Crystal record: Mg2ScZrAu2In2 (P-4m2)

This crystal was derived from Mg2ScZrAu2Ag2 (P-4m2) by replacing Ag by In.

How was it computed?
Structure relaxed by r2SCAN in our DFT code. Relaxed separately: PBEsol (our DFT code) and the machine-learned potential PET-OMat-S.

Computing times, on virtual CPUs of a shared AMD EPYC server
Method | k-points | One run
r2SCAN (our DFT code) | 8×8×5 | 78 s on 1 CPU
PBEsol (our DFT code) | 8×8×5 | 47 s on 1 CPU
rSCAN (VASP) | 8×8×5 | not given
HSE06 (our DFT code) | 7×7×4 | 76 s on 4 CPUs
PET-OMat-S | n/a | under 1 s on 1 CPU
One run is the wall time to compute the 8-atom cell from scratch, at fixed geometry with those k-points, plus any analysis of its bands, orbitals and charges, which differs between methods.

The resistivity is only the part that phonons cause in a perfect, ordered crystal, by the Boltzmann equation with harmonic phonons and no thermal expansion. In tests, half of 74 compounds measured 1.1 to 2 times r2SCAN's value, or 1.2 to 2.1 times PBEsol's, in part from their defects. A quarter measured more, carbides often several times as much, and a few about a third less than was computed. Spin-orbit coupling is left out, and can matter with Au: in tests with Ta, W, Re, Ir and Pt, leaving it out put the resistivity 4 to 36% low. The mean over directions is the inverse of the mean conductivity, and is near a polycrystal's value.

Where are the atoms?
The crystal is tetragonal, P-4m2 (No. 115), with a = 4.818 Å, c = 6.909 Å. Its sites are Mg 1b (1/2, 1/2, 0), 1d (0, 0, 1/2); Sc 1a (0, 0, 0); Zr 1c (1/2, 1/2, 1/2); In 2g (0, 1/2, 0.246); Au 2g (1/2, 0, 0.244).

What does the calculation predict?
Formation energy (eV/atom): r2SCAN gives −0.492, PBEsol gives −0.470, PET-OMat-S gives −0.446
Volume per atom (Å³): r2SCAN gives 20.05, PBEsol gives 19.60, PET-OMat-S gives 20.45
Resistivity from phonons at 300 K (mean over directions), in μΩ cm: PBEsol gives 42.0
Bulk modulus (GPa): PBEsol gives 92, PET-OMat-S gives 80

It has no band gap in r2SCAN. It has none in HSE06 either.

What is known of its stability?
At 0 K, PBEsol finds no imaginary vibration in a supercell of 144 atoms.